Relaxed structures: Zr3TiSb2As2

In Zr3TiSb2As2, every Ti atom was replaced by V, Nb, Hf or Ta. Each began in the structure of Zr3TiSb2As2, and the atoms and the lattice relaxed within its symmetry.

Zr3TiSb2As2 (P-6m2), relaxed in r2SCAN (VASP):
{"group": "P-6m2", "cell": {"a": 3.892, "c": 26.356}, "sites": [["As", "2i", "2/3", "1/3", 0.1142], ["As", "2i", "2/3", "1/3", 0.3717], ["Sb", "1c", "1/3", "2/3", 0], ["Sb", "1d", "1/3", "2/3", 0.5], ["Sb", "2g", 0, 0, 0.2434], ["Ti", "2g", 0, 0, 0.0667], ["Zr", "2g", 0, 0, 0.427], ["Zr", "2h", "1/3", "2/3", 0.1707], ["Zr", "2h", "1/3", "2/3", 0.3165]]}

Zr3TiSb2As2 (P-6m2), relaxed in PBEsol (VASP):
{"group": "P-6m2", "cell": {"a": 3.842, "c": 26.201}, "sites": [["As", "2i", "2/3", "1/3", 0.1136], ["As", "2i", "2/3", "1/3", 0.3715], ["Sb", "1c", "1/3", "2/3", 0], ["Sb", "1d", "1/3", "2/3", 0.5], ["Sb", "2g", 0, 0, 0.2431], ["Ti", "2g", 0, 0, 0.0665], ["Zr", "2g", 0, 0, 0.4268], ["Zr", "2h", "1/3", "2/3", 0.1702], ["Zr", "2h", "1/3", "2/3", 0.3163]]}

Zr3VSb2As2 (P-6m2), spin-polarized, relaxed in PBEsol (VASP):
{"group": "P-6m2", "cell": {"a": 3.851, "c": 25.579}, "sites": [["As", "2i", "2/3", "1/3", 0.1054], ["As", "2i", "2/3", "1/3", 0.3688], ["Sb", "1c", "1/3", "2/3", 0], ["Sb", "1d", "1/3", "2/3", 0.5], ["Sb", "2g", 0, 0, 0.2376], ["V", "2g", 0, 0, 0.0638], ["Zr", "2g", 0, 0, 0.4252], ["Zr", "2h", "1/3", "2/3", 0.1632], ["Zr", "2h", "1/3", "2/3", 0.3124]]}

Zr3NbSb2As2 (P-6m2), unstable to distortion according to a learned potential, relaxed in PBEsol (VASP):
{"group": "P-6m2", "cell": {"a": 3.873, "c": 26.039}, "sites": [["As", "2i", "2/3", "1/3", 0.1171], ["As", "2i", "2/3", "1/3", 0.3721], ["Nb", "2g", 0, 0, 0.0688], ["Sb", "1c", "1/3", "2/3", 0], ["Sb", "1d", "1/3", "2/3", 0.5], ["Sb", "2g", 0, 0, 0.2441], ["Zr", "2g", 0, 0, 0.4268], ["Zr", "2h", "1/3", "2/3", 0.1707], ["Zr", "2h", "1/3", "2/3", 0.3172]]}

Zr3HfSb2As2 (P-6m2), relaxed in PBEsol (VASP):
{"group": "P-6m2", "cell": {"a": 3.878, "c": 26.501}, "sites": [["As", "2i", "2/3", "1/3", 0.1226], ["As", "2i", "2/3", "1/3", 0.3743], ["Hf", "2g", 0, 0, 0.0702], ["Sb", "1c", "1/3", "2/3", 0], ["Sb", "1d", "1/3", "2/3", 0.5], ["Sb", "2g", 0, 0, 0.2486], ["Zr", "2g", 0, 0, 0.4282], ["Zr", "2h", "1/3", "2/3", 0.1769], ["Zr", "2h", "1/3", "2/3", 0.3203]]}

Zr3TaSb2As2 (P-6m2), unstable to distortion according to a learned potential, relaxed in PBEsol (VASP):
{"group": "P-6m2", "cell": {"a": 3.878, "c": 25.94}, "sites": [["As", "2i", "2/3", "1/3", 0.1163], ["As", "2i", "2/3", "1/3", 0.3718], ["Sb", "1c", "1/3", "2/3", 0], ["Sb", "1d", "1/3", "2/3", 0.5], ["Sb", "2g", 0, 0, 0.2435], ["Ta", "2g", 0, 0, 0.0686], ["Zr", "2g", 0, 0, 0.4266], ["Zr", "2h", "1/3", "2/3", 0.1699], ["Zr", "2h", "1/3", "2/3", 0.3168]]}
